Relaxed structures: CaScAl6

Biaxial strain was applied to CaScAl6 in the (001) plane. Positive strain is tensile. The atoms and the rest of the lattice relaxed, so that the only stress is the imposed one.

CaScAl6 (P4/mmm), -3% biaxial strain in the (001) plane, relaxed in r2SCAN (VASP):
{"group": "P4/mmm", "cell": {"a": 4.058, "c": 8.444}, "sites": [["Al", "1c", 0.5, 0.5, 0], ["Al", "1d", 0.5, 0.5, 0.5], ["Al", "4i", 0, 0.5, 0.2574], ["Ca", "1a", 0, 0, 0], ["Sc", "1b", 0, 0, 0.5]]}

CaScAl6 (P4/mmm), -3% biaxial strain in the (001) plane, relaxed in PBEsol (VASP):
{"group": "P4/mmm", "cell": {"a": 4.041, "c": 8.42}, "sites": [["Al", "1c", 0.5, 0.5, 0], ["Al", "1d", 0.5, 0.5, 0.5], ["Al", "4i", 0, 0.5, 0.2571], ["Ca", "1a", 0, 0, 0], ["Sc", "1b", 0, 0, 0.5]]}

CaScAl6 (P4/mmm), -1.5% biaxial strain in the (001) plane, relaxed in r2SCAN (VASP):
{"group": "P4/mmm", "cell": {"a": 4.12, "c": 8.391}, "sites": [["Al", "1c", 0.5, 0.5, 0], ["Al", "1d", 0.5, 0.5, 0.5], ["Al", "4i", 0, 0.5, 0.2576], ["Ca", "1a", 0, 0, 0], ["Sc", "1b", 0, 0, 0.5]]}

CaScAl6 (P4/mmm), -1.5% biaxial strain in the (001) plane, relaxed in PBEsol (VASP):
{"group": "P4/mmm", "cell": {"a": 4.103, "c": 8.363}, "sites": [["Al", "1c", 0.5, 0.5, 0], ["Al", "1d", 0.5, 0.5, 0.5], ["Al", "4i", 0, 0.5, 0.2574], ["Ca", "1a", 0, 0, 0], ["Sc", "1b", 0, 0, 0.5]]}

CaScAl6 (P4/mmm), +1.5% biaxial strain in the (001) plane, relaxed in r2SCAN (VASP):
{"group": "P4/mmm", "cell": {"a": 4.246, "c": 8.295}, "sites": [["Al", "1c", 0.5, 0.5, 0], ["Al", "1d", 0.5, 0.5, 0.5], ["Al", "4i", 0, 0.5, 0.2584], ["Ca", "1a", 0, 0, 0], ["Sc", "1b", 0, 0, 0.5]]}

CaScAl6 (P4/mmm), +1.5% biaxial strain in the (001) plane, relaxed in PBEsol (VASP):
{"group": "P4/mmm", "cell": {"a": 4.228, "c": 8.258}, "sites": [["Al", "1c", 0.5, 0.5, 0], ["Al", "1d", 0.5, 0.5, 0.5], ["Al", "4i", 0, 0.5, 0.258], ["Ca", "1a", 0, 0, 0], ["Sc", "1b", 0, 0, 0.5]]}

CaScAl6 (P4/mmm), +3% biaxial strain in the (001) plane, relaxed in r2SCAN (VASP):
{"group": "P4/mmm", "cell": {"a": 4.309, "c": 8.244}, "sites": [["Al", "1c", 0.5, 0.5, 0], ["Al", "1d", 0.5, 0.5, 0.5], ["Al", "4i", 0, 0.5, 0.2589], ["Ca", "1a", 0, 0, 0], ["Sc", "1b", 0, 0, 0.5]]}

CaScAl6 (P4/mmm), +3% biaxial strain in the (001) plane, relaxed in PBEsol (VASP):
{"group": "P4/mmm", "cell": {"a": 4.291, "c": 8.201}, "sites": [["Al", "1c", 0.5, 0.5, 0], ["Al", "1d", 0.5, 0.5, 0.5], ["Al", "4i", 0, 0.5, 0.2585], ["Ca", "1a", 0, 0, 0], ["Sc", "1b", 0, 0, 0.5]]}

CaScAl6 (P4/mmm), +3% biaxial strain in the (001) plane, other dimensions held, relaxed in r2SCAN (VASP):
{"group": "P4/mmm", "cell": {"a": 4.309, "c": 8.342}, "sites": [["Al", "1c", 0.5, 0.5, 0], ["Al", "1d", 0.5, 0.5, 0.5], ["Al", "4i", 0, 0.5, 0.2592], ["Ca", "1a", 0, 0, 0], ["Sc", "1b", 0, 0, 0.5]]}

CaScAl6 (P4/mmm), +3% biaxial strain in the (001) plane, other dimensions held, relaxed in PBEsol (VASP):
{"group": "P4/mmm", "cell": {"a": 4.291, "c": 8.31}, "sites": [["Al", "1c", 0.5, 0.5, 0], ["Al", "1d", 0.5, 0.5, 0.5], ["Al", "4i", 0, 0.5, 0.2589], ["Ca", "1a", 0, 0, 0], ["Sc", "1b", 0, 0, 0.5]]}
